Relaxed structures: WAlO4

In WAlO4, every O atom was replaced by S or Se. Each began in the structure of WAlO4, and the atoms and the lattice relaxed within its symmetry.

WAlO4 (C2/m), relaxed in GAM (VASP):
{"group": "C2/m", "cell": {"a": 9.204, "b": 5.784, "c": 4.602, "beta": 92.55}, "sites": [["Al", "4i", 0.2386, 0, 0.5114], ["O", "4i", 0.0973, 0, 0.7999], ["O", "4i", 0.114, 0.5, 0.7781], ["O", "8j", 0.1506, 0.2541, 0.3018], ["W", "4g", 0, 0.2727, 0]]}

WAlS4 (C2/m), relaxed in HSE06 (our DFT code):
{"group": "C2/m", "cell": {"a": 11.155, "b": 6.743, "c": 6.102, "beta": 97.63}, "sites": [["Al", "4i", 0.2143, 0, 0.566], ["S", "4i", 0.1014, 0, 0.8566], ["S", "4i", 0.1349, 0.5, 0.8634], ["S", "8j", 0.1339, 0.2612, 0.3405], ["W", "4g", 0, 0.2931, 0]]}

WAlSe4 (C2/m), relaxed in GAM (VASP):
{"group": "C2/m", "cell": {"a": 11.943, "b": 7.206, "c": 6.628, "beta": 99.25}, "sites": [["Al", "4i", 0.2082, 0, 0.5742], ["Se", "4i", 0.1051, 0, 0.8658], ["Se", "4i", 0.1361, 0.5, 0.8691], ["Se", "8j", 0.1313, 0.2656, 0.3439], ["W", "4g", 0, 0.3047, 0]]}

WAlSe4 (C2/m), relaxed in HSE06 (our DFT code):
{"group": "C2/m", "cell": {"a": 11.376, "b": 7.066, "c": 6.465, "beta": 97.69}, "sites": [["Al", "4i", 0.2151, 0, 0.5649], ["Se", "4i", 0.1157, 0, 0.8778], ["Se", "4i", 0.1463, 0.5, 0.8655], ["Se", "8j", 0.1235, 0.264, 0.3509], ["W", "4g", 0, 0.3029, 0]]}
